Relaxed structures: ZrV2O7

In ZrV2O7, one V atom in 8 was replaced by Ru or Ir. All runs used one cell of 40 atoms, in which the atoms and the lattice relaxed.

Ru substituting for V in ZrV2O7 (Pa-3), 1 in 8, spin-polarized, relaxed in r2SCAN:
{"group": "R3", "cell": {"a": 12.684, "c": 15.408}, "sites": [["O", "3a", 0, 0, 0.4984], ["O", "9b", 0.0004, 0.5018, 0.5031], ["O", "9b", 0.0041, 0.6496, 0.059], ["O", "9b", 0.0113, 0.8706, 0.0794], ["O", "9b", 0.0234, 0.3422, 0.2725], ["O", "9b", 0.0271, 0.5848, 0.8795], ["O", "9b", 0.0553, 0.1535, 0.3491], ["O", "9b", 0.1146, 0.3707, 0.4526], ["O", "9b", 0.1404, 0.0116, 0.9255], ["O", "9b", 0.1434, 0.0913, 0.648], ["Ru", "3a", 0, 0, 0.379], ["V", "3a", 0, 0, 0.611], ["V", "9b", 0.0155, 0.2563, 0.8726], ["V", "9b", 0.0895, 0.6818, 0.7958], ["Zr", "3a", 0, 0, 0.0027], ["Zr", "9b", 0.1701, 0.3404, 0.3325]]}

Ru substituting for V in ZrV2O7 (Pa-3), 1 in 8, spin-polarized, relaxed in PBEsol:
{"group": "R3", "cell": {"a": 12.69, "c": 15.38}, "sites": [["O", "3a", 0, 0, 0.4985], ["O", "9b", 0.0004, 0.5017, 0.5025], ["O", "9b", 0.0034, 0.6484, 0.0594], ["O", "9b", 0.0103, 0.8701, 0.0784], ["O", "9b", 0.023, 0.34, 0.2725], ["O", "9b", 0.0285, 0.5854, 0.88], ["O", "9b", 0.0581, 0.1538, 0.3501], ["O", "9b", 0.1144, 0.3706, 0.4525], ["O", "9b", 0.1397, 0.0102, 0.9258], ["O", "9b", 0.1441, 0.0895, 0.6477], ["Ru", "3a", 0, 0, 0.3796], ["V", "3a", 0, 0, 0.6111], ["V", "9b", 0.0162, 0.2568, 0.8725], ["V", "9b", 0.0898, 0.6821, 0.7956], ["Zr", "3a", 0, 0, 0.0024], ["Zr", "9b", 0.1701, 0.3404, 0.3325]]}

Ru substituting for V in ZrV2O7 (Pa-3), 1 in 8, spin-polarized, relaxed in r2SCAN+rVV10:
{"group": "R3", "cell": {"a": 12.632, "c": 15.385}, "sites": [["O", "3a", 0, 0, 0.4985], ["O", "9b", 0.0008, 0.5023, 0.5032], ["O", "9b", 0.0064, 0.6513, 0.0581], ["O", "9b", 0.0132, 0.872, 0.0802], ["O", "9b", 0.0239, 0.3441, 0.273], ["O", "9b", 0.0254, 0.5835, 0.8792], ["O", "9b", 0.0523, 0.1531, 0.3479], ["O", "9b", 0.1147, 0.3698, 0.4527], ["O", "9b", 0.1409, 0.0136, 0.9253], ["O", "9b", 0.143, 0.0942, 0.649], ["Ru", "3a", 0, 0, 0.379], ["V", "3a", 0, 0, 0.6115], ["V", "9b", 0.0149, 0.2558, 0.8726], ["V", "9b", 0.0889, 0.681, 0.7958], ["Zr", "3a", 0, 0, 0.003], ["Zr", "9b", 0.1701, 0.3404, 0.3324]]}

Ir substituting for V in ZrV2O7 (Pa-3), 1 in 8, relaxed in r2SCAN:
40
Lattice="8.8565 -0.1707 0.0036 -0.1707 8.8601 -0.0031 0.0052 -0.0015 9.0404" pbc="T T T"
Zr 0.022 0.037 0.041
O 8.75 4.284 0.064
O 6.884 7.824 0.529
O 6.103 3.578 0.718
O 8.138 1.664 0.785
O 4.724 6.14 0.916
V 5.276 7.739 1.034
V 7.733 3.274 1.085
O 3.3 3.605 1.646
O 0.613 8.473 1.913
O 5.14 8.271 2.623
O 8.046 3.631 2.691
Ir 3.246 3.282 3.345
V 0.856 7.932 3.493
O 0.257 6.37 3.684
O 4.095 1.732 3.786
O 2.493 7.971 3.846
O 1.739 3.941 4.121
Zr 4.319 8.729 4.51
O 0.217 0.17 4.609
Zr 8.701 4.349 4.559
O 4.151 4.028 4.866
O 6.764 5.021 4.865
O 4.7 6.784 5.142
O 6.367 0.468 5.158
O 8.204 2.523 5.438
V 5.221 5.224 5.504
V 7.93 0.868 5.624
O 3.644 0.385 6.365
O 0.46 5.168 6.445
O 8.148 0.399 7.228
O 5.298 5.026 7.215
V 3.477 0.909 7.966
V 0.892 5.45 8.044
O 3.995 2.509 8.106
O 2.528 5.07 8.311
O 0.585 7.063 8.406
O 1.873 0.829 8.476
Zr 4.411 4.393 8.878
O 4.295 8.759 9.022

Ir substituting for V in ZrV2O7 (Pa-3), 1 in 8, relaxed in PBEsol:
40
Lattice="8.8608 -0.1587 -0.0068 -0.1587 8.861 -0.0106 -0.0055 -0.0093 9.0411" pbc="T T T"
Zr 0.019 0.037 0.044
O 8.753 4.293 0.044
O 6.895 7.869 0.53
O 6.109 3.582 0.685
O 8.165 1.678 0.78
O 4.757 6.145 0.89
V 5.286 7.753 1.025
V 7.74 3.288 1.068
O 3.324 3.591 1.63
O 0.616 8.444 1.898
O 5.124 8.279 2.616
O 8.042 3.666 2.673
Ir 3.258 3.286 3.331
V 0.862 7.923 3.487
O 0.289 6.351 3.696
O 4.102 1.742 3.795
O 2.497 8.003 3.857
O 1.738 3.938 4.081
Zr 8.713 4.351 4.544
Zr 4.331 8.739 4.504
O 0.179 0.137 4.602
O 4.152 4.059 4.831
O 6.786 5.012 4.881
O 4.734 6.804 5.122
O 6.357 0.486 5.163
O 8.227 2.52 5.395
V 5.229 5.233 5.488
V 7.928 0.872 5.613
O 3.655 0.396 6.362
O 0.484 5.128 6.44
O 8.158 0.421 7.223
O 5.264 5.022 7.199
V 3.466 0.904 7.967
V 0.884 5.438 8.044
O 3.958 2.513 8.126
O 2.52 5.08 8.346
O 0.542 7.051 8.387
O 1.862 0.785 8.471
Zr 4.406 4.395 8.869
O 4.298 8.76 9.011

Ir substituting for V in ZrV2O7 (Pa-3), 1 in 8, relaxed in r2SCAN+rVV10:
40
Lattice="8.7907 -0.2078 0.0153 -0.2075 8.8057 0.0097 0.0174 0.0118 8.9977" pbc="T T T"
Zr 0.017 0.032 0.04
O 8.653 4.209 0.084
O 6.806 7.657 0.514
O 7.994 1.59 0.778
O 6.014 3.543 0.812
O 4.597 6.064 0.973
V 5.2 7.645 1.037
V 7.646 3.203 1.12
O 3.209 3.559 1.645
O 0.585 8.514 1.93
O 5.113 8.218 2.613
O 8.012 3.513 2.723
Ir 3.187 3.256 3.346
V 0.832 7.915 3.485
O 0.161 6.379 3.64
O 4.033 1.695 3.747
O 2.475 7.847 3.791
O 1.727 4.001 4.136
Zr 4.266 8.656 4.485
O 0.324 0.237 4.626
Zr 8.613 4.326 4.564
O 6.666 4.973 4.802
O 4.1 3.942 4.893
O 6.364 0.444 5.082
O 4.614 6.717 5.153
O 8.151 2.516 5.498
V 5.156 5.166 5.507
V 7.903 0.852 5.612
O 3.611 0.365 6.311
O 0.394 5.241 6.425
O 8.064 0.33 7.204
O 5.308 4.991 7.217
V 3.462 0.893 7.912
O 4.034 2.472 8.048
V 0.879 5.429 8.021
O 2.505 4.984 8.22
O 1.855 0.881 8.417
O 0.651 7.035 8.451
Zr 4.376 4.349 8.853
O 4.227 8.669 8.976
